Computed properties of MgHfB4 (Pmmm)

This crystal was derived from MgScB4 (Pmmm; itself made from MgB2 by substitution) by replacing Sc by Hf.

The geometry is from PBEsol (VASP, 520 eV cutoff) under symmetry constraints. Values from the machine-learned potential SevenNet-0 follow a separate relaxation.

Computing times, on virtual CPUs of a shared server
Method | k-points | One run
PBEsol (VASP) | 12×11×7 | 84 s on 1 CPU
SCAN (VASP) | 12×11×7 | 6 min on 1 CPU
SevenNet-0 | n/a | under 1 s on 1 CPU
One run is the wall time to compute the 6-atom cell from scratch, at fixed geometry with those k-points, plus any analysis of its bands, orbitals and charges, which differs between methods.

The density of states is a broadened average over interpolated bands, and can be 20% or more from the value at the Fermi level itself.

{"space_group": "Pmmm (No. 47)", "abc_angstrom": [3.113, 3.454, 5.355], "angles": [90, 90, 90], "sites": [["B", "2r", 0, 0.5, 0.3328], ["B", "2t", 0.5, 0.5, 0.1659], ["Mg", "1a", 0, 0, 0], ["Hf", "1d", 0.5, 0, 0.5]]}

Property | Method and value
Formation energy (eV/atom) | PBEsol gives −0.572, SevenNet-0 gives −0.597
Volume per atom (Å³) | PBEsol gives 9.60, SevenNet-0 gives 9.84
Bulk modulus (GPa) | SevenNet-0 gives 184
Density of states at E_F (states/eV per atom) | PBEsol gives 0.23

It has no band gap in PBEsol, and the states at the Fermi level are mainly Hf d and B p.

At 0 K, SevenNet-0 finds no imaginary vibration in a supercell of 48 atoms.